Relaxed structures: Y2AuCu4Ga3

One point defect at a time was put into Y2AuCu4Ga3: Cu vacancy (site 1 of 3); Ga vacancy (5-fold site). The perfect cell has 30 atoms. Its lattice was held, and the atoms relaxed.

Y2AuCu4Ga3 (P-4m2), relaxed in r2SCAN:
{"group": "P-4m2", "cell": {"a": 4.1, "c": 10.216}, "sites": [["Au", "1c", 0.5, 0.5, 0.5], ["Cu", "1a", 0, 0, 0], ["Cu", "1b", 0.5, 0.5, 0], ["Cu", "2g", 0, 0.5, 0.3547], ["Ga", "1d", 0, 0, 0.5], ["Ga", "2g", 0, 0.5, 0.1248], ["Y", "2g", 0, 0.5, 0.7559]]}

Y2AuCu4Ga3 (P-4m2), relaxed in PBEsol:
{"group": "P-4m2", "cell": {"a": 4.055, "c": 10.228}, "sites": [["Au", "1c", 0.5, 0.5, 0.5], ["Cu", "1a", 0, 0, 0], ["Cu", "1b", 0.5, 0.5, 0], ["Cu", "2g", 0, 0.5, 0.3536], ["Ga", "1d", 0, 0, 0.5], ["Ga", "2g", 0, 0.5, 0.1254], ["Y", "2g", 0, 0.5, 0.7559]]}

A neutral Cu vacancy (site 1 of 3) in Y2AuCu4Ga3 (P-4m2), 30-atom cell, relaxed in r2SCAN:
{"group": "C222", "cell": {"a": 5.799, "b": 17.397, "c": 10.216}, "sites": [["Au", "2c", 0, 0.5, 0.5], ["Au", "4h", 0, 0.1553, 0.5], ["Cu", "2b", 0, 0.5, 0], ["Cu", "4g", 0, 0.178, 0], ["Cu", "4g", 0, 0.3286, 0], ["Cu", "4k", 0.25, 0.25, 0.3731], ["Cu", "8l", 0.2467, 0.078, 0.6635], ["Ga", "2d", 0, 0, 0.5], ["Ga", "4h", 0, 0.3438, 0.5], ["Ga", "4k", 0.25, 0.25, 0.1403], ["Ga", "8l", 0.222, 0.0793, 0.8993], ["Y", "4k", 0.25, 0.25, 0.7423], ["Y", "8l", 0.238, 0.4159, 0.2385]]}

A neutral Cu vacancy (site 1 of 3) in Y2AuCu4Ga3 (P-4m2), 30-atom cell, relaxed in PBEsol:
{"group": "C222", "cell": {"a": 5.735, "b": 17.206, "c": 10.228}, "sites": [["Au", "2c", 0, 0.5, 0.5], ["Au", "4h", 0, 0.1555, 0.5], ["Cu", "2b", 0, 0.5, 0], ["Cu", "4g", 0, 0.1793, 0], ["Cu", "4g", 0, 0.3317, 0], ["Cu", "4k", 0.25, 0.25, 0.3707], ["Cu", "8l", 0.2451, 0.0781, 0.6651], ["Ga", "2d", 0, 0, 0.5], ["Ga", "4h", 0, 0.3427, 0.5], ["Ga", "4k", 0.25, 0.25, 0.1403], ["Ga", "8l", 0.2073, 0.0751, 0.901], ["Y", "4k", 0.25, 0.25, 0.7427], ["Y", "8l", 0.2338, 0.4152, 0.2404]]}

A neutral Ga vacancy (5-fold site) in Y2AuCu4Ga3 (P-4m2), 30-atom cell, relaxed in r2SCAN:
29
Lattice="4.1005 4.1005 0 -8.2009 4.1005 0 0 0 10.2159" pbc="T T T"
Ga -6.173 4.121 1.202
Ga -2.028 4.08 1.202
Ga 2.05 4.1 1.213
Y -4.112 2.07 2.366
Y 0 2.05 2.442
Y -4.088 6.131 2.366
Cu -2.101 3.981 3.601
Cu -6.1 4.22 3.601
Cu 2.05 4.1 3.673
Ga -0.044 4.195 5.017
Au -2.05 6.151 5.031
Ga -4.056 8.106 5.017
Ga -4.1 4.1 5.069
Au -1.537 2.049 5.39
Au 1.537 2.052 5.39
Cu -3.945 2.05 6.45
Cu -4.256 6.151 6.45
Y -6.113 4.035 7.666
Y 2.05 4.1 7.659
Y -2.088 4.166 7.666
Cu 0 2.05 8.322
Ga 0.061 6.104 8.886
Ga -4.162 6.197 8.886
Cu -0.001 0.192 10.023
Cu -1.832 2.039 10.04
Cu 1.832 2.061 10.04
Cu 0.001 3.909 10.023
Cu -4.1 4.1 10.14
Cu -2.05 6.151 10.135

A neutral Ga vacancy (5-fold site) in Y2AuCu4Ga3 (P-4m2), 30-atom cell, relaxed in PBEsol:
29
Lattice="4.0554 4.0554 0 -8.1109 4.0554 0 0 0 10.228" pbc="T T T"
Ga -1.997 4.029 1.212
Ga -6.113 4.082 1.212
Ga 2.028 4.055 1.208
Y -4.071 2.048 2.378
Y -4.04 6.063 2.378
Y 0 2.028 2.468
Cu -2.071 3.924 3.601
Cu -6.04 4.187 3.601
Cu 2.028 4.055 3.657
Ga -0.031 4.179 5.028
Au -2.028 6.083 5.043
Ga -4.024 7.987 5.028
Ga -4.055 4.055 5.07
Au -1.51 2.024 5.42
Au 1.51 2.032 5.42
Cu -3.9 2.047 6.49
Cu -4.211 6.064 6.49
Y -6.046 3.974 7.672
Y -2.065 4.137 7.672
Y 2.028 4.055 7.666
Cu 0 2.028 8.232
Ga 0.07 6.036 8.909
Ga -4.126 6.13 8.909
Cu 0.001 0.21 10.011
Cu -1.785 2.019 10.031
Cu 1.785 2.036 10.031
Cu -0.001 3.845 10.011
Cu -4.055 4.055 10.165
Cu -2.028 6.083 10.155
